Computed properties of CaNi4S2O6 (P-3m1)

This crystal was built from CaNi4O8 (R-3m) by replacing 25% of the O by S in an ordered pattern.

The geometry is from PBEsol (our DFT code, 420 eV cutoff) under symmetry constraints. Values from r2SCAN (our DFT code) and the hybrid HSE03 (our DFT code) follow a separate relaxation.

Computing times, on virtual CPUs of a shared AMD EPYC server
Method | k-points | One run
PBEsol (our DFT code) | 7×7×7 | 78 s on 1 CPU
r2SCAN (our DFT code) | 7×7×7 | 86 s on 1 CPU
HSE03 (our DFT code) | 7×7×7 | 70 s on 16 CPUs
HSE06 (our DFT code) | 7×7×7 | 73 s on 16 CPUs
PBEsol+DMFT (w2dynamics) | 6×6×6 | not given
One run is the wall time to compute the 13-atom cell from scratch, at fixed geometry with those k-points, plus any analysis of its bands, orbitals and charges, which differs between methods. DMFT's k-points and times are for primitive cells, which can have fewer atoms, and one run covers its bands and all the iterations of its loop.

An atom moved by 0.8 Å as the cell relaxed, so its bonds may not be those that it was built with. The cell's proportions changed by 81% as it relaxed. The formation energy's elemental references include the S8 molecule. HSE03 tends to make a metal's bands too wide and its moments too large, so a GGA is often nearer to measurement. HSE03 is the screened hybrid HSE with about the range that was first printed for it, which is shorter than HSE06's. Bulk CaNi4S2O6 was computed with parallel spins. At its relaxed geometry under PBEsol, the lower of two antiparallel starts ends within 15 meV per magnetic atom, so the true order is left open.

The crystal is trigonal (P-3m1). Its primitive cell in extended XYZ format, in Å:
13
Lattice="4.1754 0.9146 6.7161 -1.3945 0.8051 5.2547 1.2957 -4.0733 6.7161" pbc="T T T"
O 0.419 -0.242 4.009
O 3.658 -2.112 14.678
O 2.224 -2.973 8.682
O 1.853 0.619 10.005
O 3.686 -0.44 8.682
O 0.39 -1.914 10.005
S 1.041 -0.601 7.427
S 3.036 -1.753 11.26
Ca 0 0 0
Ni 2.038 -1.177 9.343
Ni 0.648 -2.037 3.358
Ni 2.088 0.457 3.358
Ni -0.697 0.403 2.627

Method | Formation energy (eV/atom) | Spin moment per atom (μB) | Volume per atom (Å³) | Bulk modulus (GPa)
PBEsol | −0.991 | 0.15 | 12.15 | 70
r2SCAN | −1.140 | 0.15 | 12.45 | n/a
HSE03 | n/a | 0.15 | 12.63 | n/a

It has no band gap in PBEsol, and the states at the Fermi level are mainly Ni d and O p. In Quantum ESPRESSO, PBEsol converged to another spin state. Dynamical mean-field theory (PBEsol+DMFT in w2dynamics; U = 8.9 eV and J = 0.93 eV on Ni d; a static U of 8 eV on O p and 3 eV on S p) describes the paramagnet at 600 K. Such results depend on U and J, and some true Mott insulators stay metals. The paramagnet is a metal whose quasiparticles are damped, so its mass enhancement is rough. It has a mass enhancement of 2.3 and no large unscreened d moment.

At 0 K, PBEsol finds no imaginary vibration at the zone centre, though r2SCAN finds it unstable against strain.